Relaxed structures: CuGaAsBr

A uniaxial stress strained CuGaAsBr along [100]. Positive strain is tensile. Indices refer to the conventional cell of the ordered crystal (I212121). On the tetragonal axes of the simpler crystal in which Cu and Ga aren't told apart, [100] is of the type <110>. The atoms and the rest of the lattice relaxed, so that the only stress is the imposed one.

CuGaAsBr (I212121), relaxed in PBE (GPAW):
{"group": "I2_12_12_1", "cell": {"a": 5.847, "b": 5.97, "c": 11.415}, "sites": [["As", "4a", 0.2183, 0, 0.25], ["Br", "4b", 0.25, 0.4881, 0], ["Cu", "4c", 0, 0.25, 0.3635], ["Ga", "4c", 0, 0.25, 0.8372]]}

CuGaAsBr (I212121), -0.75% uniaxial strain along [100], relaxed in PBE (GPAW):
{"group": "I2_12_12_1", "cell": {"a": 5.803, "b": 5.988, "c": 11.443}, "sites": [["As", "4a", 0.2172, 0, 0.25], ["Br", "4b", 0.25, 0.488, 0], ["Cu", "4c", 0, 0.25, 0.364], ["Ga", "4c", 0, 0.25, 0.8369]]}

CuGaAsBr (I212121), -1.5% uniaxial strain along [100], relaxed in PBE (GPAW) (doubtful):
{"group": "I2_12_12_1", "cell": {"a": 5.759, "b": 6.007, "c": 11.471}, "sites": [["As", "4a", 0.2161, 0, 0.25], ["Br", "4b", 0.25, 0.4879, 0], ["Cu", "4c", 0, 0.25, 0.3645], ["Ga", "4c", 0, 0.25, 0.8367]]}

CuGaAsBr (I212121), -2.25% uniaxial strain along [100], relaxed in PBE (GPAW):
{"group": "I2_12_12_1", "cell": {"a": 5.715, "b": 6.024, "c": 11.501}, "sites": [["As", "4a", 0.2149, 0, 0.25], ["Br", "4b", 0.25, 0.4879, 0], ["Cu", "4c", 0, 0.25, 0.365], ["Ga", "4c", 0, 0.25, 0.8364]]}

CuGaAsBr (I212121), -2.25% uniaxial strain along [100], other dimensions held, relaxed in PBE (GPAW):
{"group": "I2_12_12_1", "cell": {"a": 5.715, "b": 5.97, "c": 11.416}, "sites": [["As", "4a", 0.2141, 0, 0.25], ["Br", "4b", 0.25, 0.4878, 0], ["Cu", "4c", 0, 0.25, 0.3669], ["Ga", "4c", 0, 0.25, 0.8361]]}
